Relaxed structures: Ga2PAs

In Ga2PAs, every Ga atom was replaced by Al or In. Each began in the structure of Ga2PAs, and the atoms and the lattice relaxed within its symmetry.

Ga2PAs (P3m1), relaxed in PBEsol:
{"group": "P3m1", "cell": {"a": 3.923, "c": 19.21}, "sites": [["As", "1a", 0, 0, 0.1264], ["As", "1c", "2/3", "1/3", 0.4597], ["As", "1c", "2/3", "1/3", 0.9551], ["Ga", "1a", 0, 0, 0.5041], ["Ga", "1a", 0, 0, 0.9993], ["Ga", "1b", "1/3", "2/3", 0.1708], ["Ga", "1b", "1/3", "2/3", 0.6658], ["Ga", "1c", "2/3", "1/3", 0.3324], ["Ga", "1c", "2/3", "1/3", 0.8277], ["P", "1a", 0, 0, 0.6267], ["P", "1b", "1/3", "2/3", 0.2934], ["P", "1b", "1/3", "2/3", 0.7887]]}

Al2PAs (P3m1), relaxed in PBEsol:
{"group": "P3m1", "cell": {"a": 3.94, "c": 19.296}, "sites": [["Al", "1a", 0, 0, 0.504], ["Al", "1a", 0, 0, 0.9992], ["Al", "1b", "1/3", "2/3", 0.1707], ["Al", "1b", "1/3", "2/3", 0.6659], ["Al", "1c", "2/3", "1/3", 0.3325], ["Al", "1c", "2/3", "1/3", 0.8277], ["As", "1a", 0, 0, 0.1263], ["As", "1c", "2/3", "1/3", 0.4596], ["As", "1c", "2/3", "1/3", 0.9549], ["P", "1a", 0, 0, 0.6268], ["P", "1b", "1/3", "2/3", 0.2936], ["P", "1b", "1/3", "2/3", 0.7888]]}

Al2PAs (P3m1), held on the lattice of Ga2PAs, relaxed in PBEsol:
{"group": "P3m1", "cell": {"a": 3.923, "c": 19.21}, "sites": [["Al", "1a", 0, 0, 0.504], ["Al", "1a", 0, 0, 0.9992], ["Al", "1b", "1/3", "2/3", 0.1707], ["Al", "1b", "1/3", "2/3", 0.6659], ["Al", "1c", "2/3", "1/3", 0.3324], ["Al", "1c", "2/3", "1/3", 0.8277], ["As", "1a", 0, 0, 0.1262], ["As", "1c", "2/3", "1/3", 0.4595], ["As", "1c", "2/3", "1/3", 0.9549], ["P", "1a", 0, 0, 0.6269], ["P", "1b", "1/3", "2/3", 0.2936], ["P", "1b", "1/3", "2/3", 0.7888]]}
